Crystal record: CaCd3Ge (P4/nmm)

CaCd3Ge was modelled from CaCd3Si (P4/nmm; itself made from SrAu3Ge by substitution) by replacing Si by Ge.

Method
The geometry is from PBEsol (GPAW, 550 eV cutoff) under symmetry constraints. Values from the machine-learned potential PET-MAD-S 1.6 follow a separate relaxation.

Computing times, on virtual CPUs of a shared server
Method | k-points | One run
PBEsol (GPAW) | 5×5×6 | 2.7 min on 2 CPUs
rSCAN (VASP) | 5×5×6 | not given
PET-MAD-S 1.6 | n/a | under 1 s on 1 CPU
One run is the wall time to compute the 10-atom cell from scratch, at fixed geometry with those k-points, plus any analysis of its bands, orbitals and charges, which differs between methods.

A machine-learned potential finds that this structure, once disturbed, distorts and gains at least 7 meV per atom. The density of states is a broadened average over interpolated bands, and can be 20% or more from the value at the Fermi level itself.

Properties
Formation energy (eV/atom): PBEsol gives −0.205, PET-MAD-S 1.6 gives −0.203
Volume per atom (Å³): PBEsol gives 23.09, PET-MAD-S 1.6 gives 23.74
Bulk modulus (GPa): PET-MAD-S 1.6 gives 49
Density of states within 0.4 eV of E_F (states/eV per atom): PBEsol gives 0.40

It has no band gap in PBEsol.

Stability
At 0 K, PET-MAD-S 1.6 finds a vibration that is very soft or unstable.

Structure
The crystal is tetragonal (P4/nmm). Its primitive cell in POSCAR format:
CaCd3Ge
1.0
6.1771 0 0
0 6.1771 0
0 0 6.051
Ge Ca Cd
2 2 6
Direct
0.5 0 0.7785
0 0.5 0.2215
0.5 0.5 0
0 0 0
0.25 0.25 0.5
0.25 0.75 0.5
0.75 0.25 0.5
0.75 0.75 0.5
0.5 0 0.2044
0 0.5 0.7956